ZrMn4Al8 (I4/mmm)

This crystal was built from HfMn4Al8 (I4/mmm; itself made from HfFe4Al8 by substitution) by replacing Hf by Zr.

The geometry is from PBE (GPAW, 550 eV cutoff) under symmetry constraints. Single-point runs followed with r2SCAN (VASP). Values from the machine-learned potential MACE-MPA-0 follow a separate relaxation.

Computing times, on virtual CPUs of a shared server
Method | k-points | One run
PBE (GPAW) | 7×7×7 | 2.2 min on 4 CPUs
r2SCAN (VASP) | 7×7×7 | not given
MACE-MPA-0 | n/a | under 1 s on 1 CPU
One run is the wall time to compute the 13-atom cell from scratch, at fixed geometry with those k-points, plus any analysis of its bands, orbitals and charges, which differs between methods.

The density of states is a broadened average over interpolated bands, and can be 20% or more from the value at the Fermi level itself. The properties listed below are for a state with no moment on Mn. The formation energy's elemental references include antiferromagnetic fcc Mn.

Property | Method and value
Formation energy (eV/atom) | PBE gives −0.353, MACE-MPA-0 gives −0.375
Volume per atom (Å³) | PBE gives 14.25, MACE-MPA-0 gives 14.50
Bulk modulus (GPa) | MACE-MPA-0 gives 104
Density of states within 0.4 eV of E_F (states/eV per atom) | PBE gives 0.68, r2SCAN gives 0.57

It has no band gap in PBE, and the states at the Fermi level are mainly Mn d.

At 0 K, MACE-MPA-0 finds no imaginary vibration at the zone centre.

The crystal is tetragonal, I4/mmm (No. 139), with a = 8.694 Å, c = 4.901 Å. Its sites are Al 8i (0, 0.340, 0), 8j (0, 0.214, 1/2); Mn 8f (1/4, 1/4, 1/4); Zr 2a (0, 0, 0).